Relaxed structures: Sr2YSbO6

The amount of Hf in Sr2YSbO6 was varied, by putting it in place of one Y atom in cells of 70 and 40 atoms. In each cell the atoms and the lattice relaxed.

Sr2YSbO6 (R-3), relaxed in r2SCAN:
{"group": "R-3", "cell": {"a": 5.874, "c": 14.156}, "sites": [["O", "18f", 0.0233, 0.5807, 0.2471], ["Sb", "3b", 0, 0, 0.5], ["Sr", "6c", 0, 0, 0.254], ["Y", "3a", 0, 0, 0]]}

Hf substituting for Y in Sr2YSbO6 (R-3), 14.3% Hf, relaxed in r2SCAN:
{"group": "R-3", "cell": {"a": 15.523, "c": 14.163}, "sites": [["Hf", "3a", 0, 0, 0], ["O", "18f", 0.0059, 0.3756, 0.086], ["O", "18f", 0.0083, 0.1097, 0.4198], ["O", "18f", 0.0096, 0.4794, 0.2514], ["O", "18f", 0.0428, 0.4391, 0.5803], ["O", "18f", 0.0498, 0.922, 0.0829], ["O", "18f", 0.0516, 0.1806, 0.7514], ["O", "18f", 0.0849, 0.2442, 0.2408], ["Sb", "3b", 0, 0, 0.5], ["Sb", "18f", 0.0469, 0.8106, 0.1656], ["Sr", "6c", 0, 0, 0.2532], ["Sr", "18f", 0.0455, 0.8085, 0.9196], ["Sr", "18f", 0.0464, 0.8085, 0.413], ["Y", "18f", 0.0479, 0.8096, 0.6671]]}

Hf substituting for Y in Sr2YSbO6 (R-3), 14.3% Hf, relaxed in PBEsol:
{"group": "R-3", "cell": {"a": 15.482, "c": 14.105}, "sites": [["Hf", "3a", 0, 0, 0], ["O", "18f", 0.0059, 0.3745, 0.0853], ["O", "18f", 0.0093, 0.1109, 0.4191], ["O", "18f", 0.0107, 0.479, 0.2524], ["O", "18f", 0.0432, 0.4407, 0.5809], ["O", "18f", 0.0511, 0.1792, 0.7502], ["O", "18f", 0.0512, 0.9232, 0.0826], ["O", "18f", 0.0847, 0.2458, 0.241], ["Sb", "3b", 0, 0, 0.5], ["Sb", "18f", 0.047, 0.8105, 0.1657], ["Sr", "6c", 0, 0, 0.2539], ["Sr", "18f", 0.0452, 0.8082, 0.9205], ["Sr", "18f", 0.0461, 0.8086, 0.4122], ["Y", "18f", 0.0479, 0.8096, 0.6673]]}

Hf substituting for Y in Sr2YSbO6 (R-3), 25% Hf, relaxed in r2SCAN:
{"group": "R-3", "cell": {"a": 11.719, "c": 14.194}, "sites": [["Hf", "3a", 0, 0, 0], ["O", "18f", 0.0007, 0.2851, 0.7624], ["O", "18f", 0.0172, 0.7928, 0.7458], ["O", "18f", 0.0366, 0.8827, 0.4191], ["O", "18f", 0.0601, 0.1684, 0.9178], ["Sb", "3b", 0, 0, 0.5], ["Sb", "9d", 0, 0.5, 0.5], ["Sr", "6c", 0, 0, 0.2579], ["Sr", "18f", 0.0042, 0.5015, 0.7495], ["Y", "9e", 0, 0.5, 0]]}

Hf substituting for Y in Sr2YSbO6 (R-3), 25% Hf, relaxed in PBEsol:
{"group": "R-3", "cell": {"a": 11.686, "c": 14.142}, "sites": [["Hf", "3a", 0, 0, 0], ["O", "18f", 0.0002, 0.7134, 0.2378], ["O", "18f", 0.0168, 0.7942, 0.745], ["O", "18f", 0.0354, 0.8811, 0.4184], ["O", "18f", 0.0579, 0.1682, 0.9182], ["Sb", "3b", 0, 0, 0.5], ["Sb", "9d", 0, 0.5, 0.5], ["Sr", "6c", 0, 0, 0.259], ["Sr", "18f", 0.0043, 0.5019, 0.749], ["Y", "9e", 0, 0.5, 0]]}
